Relaxed structures: CaZrPd4P4

Biaxial strain was applied to CaZrPd4P4 in the (100) plane. Positive strain is tensile. Indices refer to the conventional cell of the ordered crystal (C2/m). On the tetragonal axes of the simpler crystal in which Ca and Zr aren't told apart, (100) is of the type {001}. The atoms and the rest of the lattice relaxed, so that the only stress is the imposed one.

CaZrPd4P4 (C2/m), -1% biaxial strain in the (100) plane, relaxed in r2SCAN (VASP):
{"group": "C2/m", "cell": {"a": 10.821, "b": 3.967, "c": 8.006, "beta": 111.6}, "sites": [["Ca", "2d", 0, 0.5, 0.5], ["P", "4i", 0.1024, 0, 0.8144], ["P", "4i", 0.1118, 0, 0.2966], ["Pd", "4i", 0.2371, 0.5, 0.8707], ["Pd", "4i", 0.2416, 0.5, 0.3687], ["Zr", "2b", 0, 0.5, 0]]}

CaZrPd4P4 (C2/m), -1% biaxial strain in the (100) plane, relaxed in PBE (VASP):
{"group": "C2/m", "cell": {"a": 10.832, "b": 3.988, "c": 8.054, "beta": 111.63}, "sites": [["Ca", "2d", 0, 0.5, 0.5], ["P", "4i", 0.1035, 0, 0.8142], ["P", "4i", 0.1126, 0, 0.2977], ["Pd", "4i", 0.2424, 0.5, 0.8732], ["Pd", "4i", 0.247, 0.5, 0.3714], ["Zr", "2b", 0, 0.5, 0]]}

CaZrPd4P4 (C2/m), -0.5% biaxial strain in the (100) plane, relaxed in r2SCAN (VASP):
{"group": "C2/m", "cell": {"a": 10.754, "b": 3.987, "c": 8.046, "beta": 111.87}, "sites": [["Ca", "2d", 0, 0.5, 0.5], ["P", "4i", 0.1035, 0, 0.8135], ["P", "4i", 0.1122, 0, 0.2975], ["Pd", "4i", 0.2411, 0.5, 0.8729], ["Pd", "4i", 0.244, 0.5, 0.3697], ["Zr", "2b", 0, 0.5, 0]]}

CaZrPd4P4 (C2/m), -0.5% biaxial strain in the (100) plane, relaxed in PBE (VASP):
{"group": "C2/m", "cell": {"a": 10.782, "b": 4.008, "c": 8.094, "beta": 111.86}, "sites": [["Ca", "2d", 0, 0.5, 0.5], ["P", "4i", 0.1042, 0, 0.8139], ["P", "4i", 0.1131, 0, 0.2984], ["Pd", "4i", 0.2439, 0.5, 0.8742], ["Pd", "4i", 0.2475, 0.5, 0.3713], ["Zr", "2b", 0, 0.5, 0]]}

CaZrPd4P4 (C2/m), +0.5% biaxial strain in the (100) plane, relaxed in r2SCAN (VASP):
{"group": "C2/m", "cell": {"a": 10.653, "b": 4.027, "c": 8.127, "beta": 112.32}, "sites": [["Ca", "2d", 0, 0.5, 0.5], ["P", "4i", 0.105, 0, 0.8126], ["P", "4i", 0.1133, 0, 0.2991], ["Pd", "4i", 0.2459, 0.5, 0.8757], ["Pd", "4i", 0.2464, 0.5, 0.3702], ["Zr", "2b", 0, 0.5, 0]]}

CaZrPd4P4 (C2/m), +0.5% biaxial strain in the (100) plane, relaxed in PBE (VASP):
{"group": "C2/m", "cell": {"a": 10.69, "b": 4.048, "c": 8.176, "beta": 112.29}, "sites": [["Ca", "2d", 0, 0.5, 0.5], ["P", "4i", 0.1055, 0, 0.8134], ["P", "4i", 0.1143, 0, 0.2998], ["Pd", "4i", 0.2463, 0.5, 0.8759], ["Pd", "4i", 0.248, 0.5, 0.3709], ["Zr", "2b", 0, 0.5, 0]]}

CaZrPd4P4 (C2/m), +1% biaxial strain in the (100) plane, relaxed in r2SCAN (VASP):
{"group": "C2/m", "cell": {"a": 10.61, "b": 4.047, "c": 8.167, "beta": 112.52}, "sites": [["Ca", "2d", 0, 0.5, 0.5], ["P", "4i", 0.1056, 0, 0.8125], ["P", "4i", 0.1139, 0, 0.2998], ["Pd", "4i", 0.2466, 0.5, 0.3699], ["Pd", "4i", 0.2471, 0.5, 0.8765], ["Zr", "2b", 0, 0.5, 0]]}

CaZrPd4P4 (C2/m), +1% biaxial strain in the (100) plane, relaxed in PBE (VASP):
{"group": "C2/m", "cell": {"a": 10.648, "b": 4.068, "c": 8.216, "beta": 112.5}, "sites": [["Ca", "2d", 0, 0.5, 0.5], ["P", "4i", 0.1061, 0, 0.8133], ["P", "4i", 0.1149, 0, 0.3004], ["Pd", "4i", 0.247, 0.5, 0.8765], ["Pd", "4i", 0.2479, 0.5, 0.3705], ["Zr", "2b", 0, 0.5, 0]]}

CaZrPd4P4 (C2/m), +1% biaxial strain in the (100) plane, other dimensions held, relaxed in r2SCAN (VASP):
{"group": "C2/m", "cell": {"a": 10.713, "b": 4.047, "c": 8.167, "beta": 112.29}, "sites": [["Ca", "2d", 0, 0.5, 0.5], ["P", "4i", 0.1049, 0, 0.8137], ["P", "4i", 0.1134, 0, 0.2985], ["Pd", "4i", 0.2434, 0.5, 0.3688], ["Pd", "4i", 0.2439, 0.5, 0.8747], ["Zr", "2b", 0, 0.5, 0]]}

CaZrPd4P4 (C2/m), +1% biaxial strain in the (100) plane, other dimensions held, relaxed in PBE (VASP):
{"group": "C2/m", "cell": {"a": 10.749, "b": 4.068, "c": 8.216, "beta": 112.27}, "sites": [["Ca", "2d", 0, 0.5, 0.5], ["P", "4i", 0.1054, 0, 0.8143], ["P", "4i", 0.1144, 0, 0.2993], ["Pd", "4i", 0.2449, 0.5, 0.8752], ["Pd", "4i", 0.2457, 0.5, 0.3697], ["Zr", "2b", 0, 0.5, 0]]}
